Relaxed structures: Ba2TiRuO6

In Ba2TiRuO6, one Ba atom in 6 was replaced by K or La. All runs used one cell of 30 atoms, in which the atoms and the lattice relaxed.

Ba2TiRuO6 (Cmmm), spin-polarized, relaxed in r2SCAN:
{"group": "Cmmm", "cell": {"a": 7.993, "b": 7.994, "c": 4.002}, "sites": [["Ba", "4e", 0.25, 0.25, 0], ["O", "2a", 0, 0, 0], ["O", "2b", 0, 0.5, 0], ["O", "4h", 0.248, 0.5, 0.5], ["O", "4j", 0, 0.252, 0.5], ["Ru", "2d", 0, 0, 0.5], ["Ti", "2c", 0, 0.5, 0.5]]}

Ba2TiRuO6 (Cmmm), spin-polarized, relaxed in PBEsol (doubtful):
{"group": "Cmmm", "cell": {"a": 7.966, "b": 7.968, "c": 3.922}, "sites": [["Ba", "4e", 0.25, 0.25, 0], ["O", "2a", 0, 0, 0], ["O", "2b", 0, 0.5, 0], ["O", "4h", 0.2479, 0.5, 0.5], ["O", "4j", 0, 0.2521, 0.5], ["Ru", "2d", 0, 0, 0.5], ["Ti", "2c", 0, 0.5, 0.5]]}

K substituting for Ba in Ba2TiRuO6 (Cmmm), 1 in 6, spin-polarized, relaxed in r2SCAN:
30
Lattice="3.986 -5.6338 0.0026 -3.9851 0.0032 -5.6349 3.9822 5.6337 -5.6361" pbc="T T T"
O 1.98 1.424 -9.881
Ru 2.007 0.009 -8.484
O 3.979 0.003 -8.451
Ba -0.003 2.832 -8.484
O 1.99 -1.402 -7.075
O -1.988 1.423 -7.062
O 1.993 1.41 -7.076
O 1.982 4.21 -7.065
O 0.005 -2.791 -5.656
Ba -0.001 0.004 -5.662
Ba 3.984 -0.001 -5.652
O -0.001 2.818 -5.658
O 3.978 2.794 -5.658
Ti 2.014 2.877 -5.664
Ti 1.969 -2.874 -5.65
O 5.971 -1.42 -4.252
O 2.001 -4.207 -4.249
O -1.982 -1.416 -4.239
O 1.99 -1.407 -4.238
O 1.993 1.405 -4.238
O 0.004 0 -2.862
Ba 0 -2.815 -2.839
Ba 3.986 -2.829 -2.83
Ru -1.993 0.002 -2.84
Ru 1.976 -0.006 -2.83
O 3.984 0 -2.839
O 1.983 -4.215 -1.438
O 2.003 -1.421 -1.432
Ti 1.993 -2.817 -0.021
K 0 0 -0.023

K substituting for Ba in Ba2TiRuO6 (Cmmm), 1 in 6, spin-polarized, relaxed in PBEsol (doubtful):
30
Lattice="3.9232 -5.6061 0.0011 -3.923 0.0012 -5.6065 3.9194 5.6045 -5.6052" pbc="T T T"
O 1.95 1.419 -9.832
Ru 1.976 0.007 -8.442
O 3.935 0.002 -8.429
Ba -0.002 2.811 -8.439
O 1.967 -1.406 -7.028
O -1.956 1.416 -7.026
O 1.964 1.406 -7.033
O 1.943 4.197 -7.04
O 0.002 -2.779 -5.628
Ti 1.943 -2.838 -5.638
Ba -0.006 0.003 -5.637
Ba 3.926 -0.003 -5.619
O -0.002 2.803 -5.628
Ti 1.977 2.837 -5.618
O 3.918 2.779 -5.628
O 1.977 -4.197 -4.216
O -1.948 -1.407 -4.217
O 1.956 -1.406 -4.223
O 5.876 -1.416 -4.23
O 1.952 1.406 -4.228
Ba 0 -2.802 -2.825
Ba 3.921 -2.811 -2.816
Ru -1.961 0.001 -2.826
O -0.015 -0.002 -2.827
Ru 1.943 -0.007 -2.814
O 3.921 -0.001 -2.825
O 1.948 -4.197 -1.434
O 1.97 -1.42 -1.423
Ti 1.962 -2.803 -0.022
K 0 0 -0.023

La substituting for Ba in Ba2TiRuO6 (Cmmm), 1 in 6, spin-polarized, relaxed in r2SCAN:
30
Lattice="3.9915 -5.6261 0.0005 -3.9916 0.0004 -5.6469 3.9899 5.6255 -5.6462" pbc="T T T"
O 2.032 1.394 -9.965
O 3.99 -0.008 -8.639
Ru 1.997 0 -8.503
Ba 0.001 2.804 -8.488
O 1.995 -1.441 -7.07
O 2.016 1.438 -7.063
O -2.044 1.379 -7.018
O 2.037 4.251 -7.028
O -0.01 -2.889 -5.676
Ti 1.996 -2.806 -5.673
Ba 0.009 0.002 -5.664
Ba 3.981 -0.002 -5.674
O -0.001 2.813 -5.669
Ti 1.993 2.806 -5.665
O 4 2.889 -5.662
O 1.952 -4.251 -4.31
O -2.015 -1.401 -4.295
O 1.974 -1.438 -4.275
O 6.034 -1.379 -4.32
O 1.995 1.441 -4.268
Ba 0 -2.813 -2.846
Ba 3.989 -2.805 -2.85
Ru -1.996 0 -2.846
Ru 1.993 0 -2.835
O 3.991 0 -2.846
O -0.001 0.008 -2.699
O 2.015 -4.224 -1.396
O 1.958 -1.394 -1.373
Ti 1.996 -2.813 -0.022
La 0 0 -0.023

La substituting for Ba in Ba2TiRuO6 (Cmmm), 1 in 6, spin-polarized, relaxed in PBEsol (doubtful):
30
Lattice="3.9103 -5.6066 -0.0005 -3.9093 0.0002 -5.6408 3.9097 5.6057 -5.6413" pbc="T T T"
O 2.015 1.382 -9.953
Ru 1.953 -0.001 -8.49
O 3.914 -0.007 -8.531
Ba 0.003 2.798 -8.477
O 1.947 -1.439 -7.066
O 1.965 1.434 -7.055
O -2.026 1.367 -7.011
O 2.03 4.244 -7.007
O -0.012 -2.846 -5.669
Ti 1.95 -2.787 -5.668
Ba 0.003 0.006 -5.659
Ba 3.908 -0.006 -5.669
O 0 2.803 -5.664
Ti 1.961 2.786 -5.66
O 3.922 2.845 -5.659
O 1.88 -4.245 -4.321
O -2.007 -1.392 -4.297
O 1.946 -1.435 -4.273
O 5.937 -1.367 -4.317
O 1.964 1.438 -4.262
Ba 3.907 -2.799 -2.851
Ba 0 -2.803 -2.843
Ru -1.955 0 -2.843
O -0.003 0.006 -2.797
Ru 1.958 0.001 -2.838
O 3.91 0 -2.844
O 2.008 -4.215 -1.389
O 1.895 -1.383 -1.375
Ti 1.955 -2.803 -0.023
La 0 0 -0.023
